Trigonal CsHSe from first principles

The starting structure is a calculated one from the Alexandria database (agm002085305).

Structure relaxed by PBEsol in the program Quantum ESPRESSO. Also run on that structure: the hybrid HSE06 (VASP). Relaxed separately: the machine-learned potential PET-OMAD-S and r2SCAN (VASP).

Computing times, on virtual CPUs of a shared Intel Xeon server
Method | k-points | One run
PBEsol (Quantum ESPRESSO) | 7×7×7 | 78 s on 1 CPU
r2SCAN (VASP) | 7×7×7 | not given
mTASK (VASP) | 7×7×7 | not given
r2SCANh (VASP) | 4×4×4 | not given
HSE06 (VASP) | 4×4×4 | not given
RPA@r2SCAN (VASP) | n/a | not given
PET-OMAD-S | n/a | under 1 s on 1 CPU
One run is the wall time to compute the 3-atom cell from scratch, at fixed geometry with those k-points, plus any analysis of its bands, orbitals and charges, which differs between methods. The RPA's time for a cell covers about twenty starts of its program, on the primitive cell and several k-meshes, which count as one run.

data_CsHSe
_symmetry_space_group_name_H-M 'R3m'
_symmetry_Int_Tables_number 160
_cell_length_a 5.604
_cell_length_b 5.604
_cell_length_c 10.674
_cell_angle_alpha 90
_cell_angle_beta 90
_cell_angle_gamma 120
loop_
_atom_site_label
_atom_site_fract_x
_atom_site_fract_y
_atom_site_fract_z
H1 0 0 0.6007
Se1 0 0 0.4614
Cs1 0 0 0.9622

At 0 K, PBEsol finds no imaginary vibration at the zone centre, though PET-OMAD-S finds almost no stiffness against one strain. The RPA's numerical error is about 5 meV per atom in a crystal with a clear gap and 15 in one without, or at times three times that, so it doesn't resolve smaller differences. In RPA@r2SCAN (VASP), at the PBEsol geometry and so with some strain energy, this crystal's formation energy from the elements is −0.856 eV/atom.

Property | Method and value
Band gap (eV) | PBEsol gives 2.59, HSE06 gives 3.76, r2SCAN gives 3.16
Formation energy (eV/atom) | PBEsol gives −0.721, PET-OMAD-S gives −0.721, r2SCAN gives −0.848
Volume per atom (Å³) | PBEsol gives 32.26, PET-OMAD-S gives 32.38, r2SCAN gives 34.25
Mean static permittivity | PBEsol gives 6.5
Bulk modulus (GPa) | PBEsol gives 10, r2SCAN gives 10
Harmonic-mean electron mass (m_e) | PBEsol gives 0.324, r2SCAN gives 0.357
Harmonic-mean hole mass (m_e) | PBEsol gives 0.82, r2SCAN gives 1.00

In PBEsol the gap is direct; the valence edge is mainly Se p; the conduction edge is mainly Cs s and Se s. mTASK in the program VASP disagrees on the harmonic-mean electron mass, giving 0.793 m_e.